Relaxed structures: YGaAlN3

In YGaAlN3, a fraction x of the Y atoms was replaced by In. Every composition used one cell of 12 atoms with 2 of these sites, and the atoms and the lattice relaxed.

YGaAlN3 (P21), relaxed in PBEsol (VASP):
{"group": "P2_1", "cell": {"a": 5.808, "b": 5.163, "c": 5.858, "beta": 119.66}, "sites": [["Al", "2a", 0.3429, 0.9899, 0.3502], ["Ga", "2a", 0.0087, 0.489, 0.3469], ["N", "2a", 0.0543, 0.8631, 0.3785], ["N", "2a", 0.3035, 0.926, 0.009], ["N", "2a", 0.3369, 0.3527, 0.3838], ["Y", "2a", 0.3096, 0.4673, 0.0003]]}

YGaAlN3 (P21), relaxed in rev-vdW-DF2 (CP2K):
{"group": "P2_1", "cell": {"a": 5.85, "b": 5.218, "c": 5.898, "beta": 119.58}, "sites": [["Al", "2a", 0.3435, 0.9904, 0.3511], ["Ga", "2a", 0.008, 0.4891, 0.3451], ["N", "2a", 0.0549, 0.8643, 0.3772], ["N", "2a", 0.3055, 0.9251, 0.012], ["N", "2a", 0.3394, 0.3504, 0.385], ["Y", "2a", 0.3098, 0.4687, 0.0006]]}

YInGa2Al2N6 (P1), relaxed in rev-vdW-DF2 (CP2K):
12
Lattice="5.7928 0.0046 -0.0032 0.0041 5.273 0.0017 -2.8992 -0.0006 5.0464" pbc="T T T"
In 1.845 2.558 0.014
N 1.684 4.767 0.051
Ga -0.93 2.6 1.744
Al 0.961 5.217 1.736
N 0.91 1.848 1.877
N -0.796 4.564 1.9
N 2.027 4.49 3.103
N 3.729 1.928 3.217
Al 1.953 2.61 3.28
Ga 3.838 5.223 3.329
N 1.146 2.203 4.986
Y 1.027 5.127 5.036

InGaAlN3 (P21), relaxed in rev-vdW-DF2 (CP2K):
{"group": "P2_1", "cell": {"a": 5.716, "b": 5.333, "c": 5.723, "beta": 119.87}, "sites": [["Al", "2a", 0.0064, 0.5074, 0.3435], ["Ga", "2a", 0.3328, 0.0073, 0.3402], ["In", "2a", 0.3216, 0.5115, 0.9971], ["N", "2a", 0.0288, 0.1503, 0.3714], ["N", "2a", 0.2978, 0.0993, 0.9901], ["N", "2a", 0.3243, 0.6362, 0.3615]]}
